Relaxed structures: MgZn3Te4

In MgZn3Te4, every Te atom was replaced by O, S or Se. Each began in the structure of MgZn3Te4, and the atoms and the lattice relaxed within its symmetry.

MgZn3Te4 (Pmm2), relaxed in PBE (VASP):
{"group": "Pmm2", "cell": {"a": 4.422, "b": 8.873, "c": 6.27}, "sites": [["Mg", "1c", 0.5, 0, 0.0011], ["Te", "1a", 0, 0, 0.2711], ["Te", "1b", 0, 0.5, 0.2437], ["Te", "2h", 0.5, 0.2586, 0.7433], ["Zn", "1d", 0.5, 0.5, 0.9983], ["Zn", "2g", 0, 0.2567, 0.4996]]}

MgZn3Te4 (Pmm2), relaxed in LAK (VASP):
{"group": "Pmm2", "cell": {"a": 4.446, "b": 8.914, "c": 6.306}, "sites": [["Mg", "1c", 0.5, 0, 0.0015], ["Te", "1a", 0, 0, 0.2687], ["Te", "1b", 0, 0.5, 0.2443], ["Te", "2h", 0.5, 0.2575, 0.7442], ["Zn", "1d", 0.5, 0.5, 0.9984], ["Zn", "2g", 0, 0.2565, 0.4994]]}

MgZn3Te4 (Pmm2), relaxed in PBE+D3(BJ) (SIESTA):
{"group": "Pmm2", "cell": {"a": 4.407, "b": 8.827, "c": 6.237}, "sites": [["Mg", "1c", 0.5, 0, 0.0008], ["Te", "1a", 0, 0, 0.2684], ["Te", "1b", 0, 0.5, 0.244], ["Te", "2h", 0.5, 0.2574, 0.7442], ["Zn", "1d", 0.5, 0.5, 0.9989], ["Zn", "2g", 0, 0.2562, 0.4997]]}

MgZn3O4 (Pmm2), relaxed in LAK (VASP):
{"group": "Pmm2", "cell": {"a": 3.263, "b": 6.511, "c": 4.592}, "sites": [["Mg", "1c", 0.5, 0, 0.0037], ["O", "1a", 0, 0, 0.243], ["O", "1b", 0, 0.5, 0.2502], ["O", "2h", 0.5, 0.2457, 0.753], ["Zn", "1d", 0.5, 0.5, 0.9955], ["Zn", "2g", 0, 0.2483, 0.5008]]}

MgZn3S4 (Pmm2), relaxed in PBE (VASP):
{"group": "Pmm2", "cell": {"a": 3.893, "b": 7.797, "c": 5.508}, "sites": [["Mg", "1c", 0.5, 0, 0.0016], ["S", "1a", 0, 0, 0.2673], ["S", "1b", 0, 0.5, 0.2448], ["S", "2h", 0.5, 0.257, 0.7442], ["Zn", "1d", 0.5, 0.5, 0.9982], ["Zn", "2g", 0, 0.2553, 0.4998]]}

MgZn3S4 (Pmm2), relaxed in LAK (VASP):
{"group": "Pmm2", "cell": {"a": 3.892, "b": 7.805, "c": 5.509}, "sites": [["Mg", "1c", 0.5, 0, 0.0023], ["S", "1a", 0, 0, 0.2644], ["S", "1b", 0, 0.5, 0.2454], ["S", "2h", 0.5, 0.2552, 0.7457], ["Zn", "1d", 0.5, 0.5, 0.9962], ["Zn", "2g", 0, 0.2546, 0.5002]]}

MgZn3Se4 (Pmm2), relaxed in LAK (VASP):
{"group": "Pmm2", "cell": {"a": 4.108, "b": 8.217, "c": 5.801}, "sites": [["Mg", "1c", 0.5, 0, 0.001], ["Se", "1a", 0, 0, 0.2638], ["Se", "1b", 0, 0.5, 0.2452], ["Se", "2h", 0.5, 0.256, 0.7449], ["Zn", "1d", 0.5, 0.5, 0.999], ["Zn", "2g", 0, 0.2548, 0.5006]]}

MgZn3Se4 (Pmm2), relaxed in PBE+D3(BJ) (SIESTA):
{"group": "Pmm2", "cell": {"a": 4.087, "b": 8.189, "c": 5.772}, "sites": [["Mg", "1c", 0.5, 0, 0.0021], ["Se", "1a", 0, 0, 0.267], ["Se", "1b", 0, 0.5, 0.2439], ["Se", "2h", 0.5, 0.2559, 0.7451], ["Zn", "1d", 0.5, 0.5, 0.9969], ["Zn", "2g", 0, 0.2562, 0.4999]]}
